Crystal record: Ag2NiO2F (P-3m1)

The starting structure is that of Li2VO2F (P-3m1), with V replaced by Ni, and Li replaced by Ag.

Method
VASP relaxed the atoms and the lattice in PBE+U, with PBE PAW potentials (O, F, Ni_pv, Ag), a 520 eV cutoff, Gaussian smearing of 0.05 eV, U = 6.2 eV on Ni d and 9×9×1 k-points along the computed cell's own vectors. r2SCAN was run once at that geometry, with no U, from the same starting spins. The spins are collinear and spin–orbit coupling is left out, so no moment has an orbital part. An atom's moment is the part within a sphere round it, so the atoms' moments needn't add up to the cell's. In a test, such moments on V to Ni lay typically 0.2 to 0.4 μB from measured ordered moments. In a test, a search of spin orders like the one below ended with antiparallel spins for three in four known antiferromagnets, and with parallel ones for seven in eight ferromagnets.

Computing times, on virtual CPUs of a shared server
Method | k-points | Work | Runs | Total CPU time
PBE+U (VASP) | 9×9×1 | 1 cell of 12 atoms, relaxed | 14 | 9.4 h
r2SCAN (VASP) | 9×9×1 | 1 cell of 12 atoms, fixed geometry | 1 | 17 min
A total includes any relaxation, mostly from another method's geometry, and further runs for band edges, spin states, other properties or references, whose cells and meshes can differ.

A machine-learned potential finds that the relaxed structure, once disturbed, distorts and gains about 49 meV per atom or more. In a metal, r2SCAN tends to overstate moments. The PBE+U formation energy is against the pure elements, each relaxed by the same method but with no U on Ni. It includes the fitted corrections of Wang et al. (2021) that the Materials Project uses: −0.687 eV for each O, −0.462 eV for each F and −2.541 eV for each Ni. In a test on known compounds, such values lay typically 0.05 eV per atom from measured enthalpies, and over 0.18 in one case of ten. It doesn't show whether the crystal is stable against other compounds.

Structure
The crystal is trigonal (P-3m1). Its 12-atom cell in POSCAR format:
Ag2NiO2F
1.0
3.053 0 0
-1.5265 2.644 0
0 0 18.0646
O F Ni Ag
4 2 2 4
Direct
0.6667 0.3333 0.0919
0 0 0.2098
0 0 0.7902
0.3333 0.6667 0.9081
0.6667 0.3333 0.5972
0.3333 0.6667 0.4028
0.6667 0.3333 0.8478
0.3333 0.6667 0.1522
0.6667 0.3333 0.3057
0 0 0
0 0 0.5
0.3333 0.6667 0.6943

Spin moments in μB, in the same order of atoms:
PBE+U: −0.22 −0.17 −0.17 −0.22 −0.01 −0.01 1.61 1.61 −0.08 −0.21 −0.01 −0.08
r2SCAN: −0.09 −0.04 −0.04 −0.09 0.00 0.00 1.20 1.20 −0.03 −0.12 0.00 −0.03

Results
Property | Method and value
Net spin moment of the 12-atom cell | PBE+U gives 1.98 μB, r2SCAN gives 1.98 μB
Formation energy | PBE+U gives −0.871 eV/atom
Volume | PBE+U gives 12.15 Å³ per atom

In PBE+U the state given has parallel spins, and no gap or one of under 0.1 eV. Its spins started with sizes of 1 μB on Ni. The crystal was first relaxed from a start with parallel spins, and two other patterns of signs were then tried at that geometry. The first state is the one given. The nearest other had antiparallel spins that cancel, and lay within 1 meV per atom of Ni of it, above or below. So small a difference leaves the true order open. The relaxation kept the symmetry of the atoms and their starting spins. Any distortions of under 0.02 Å were then averaged out.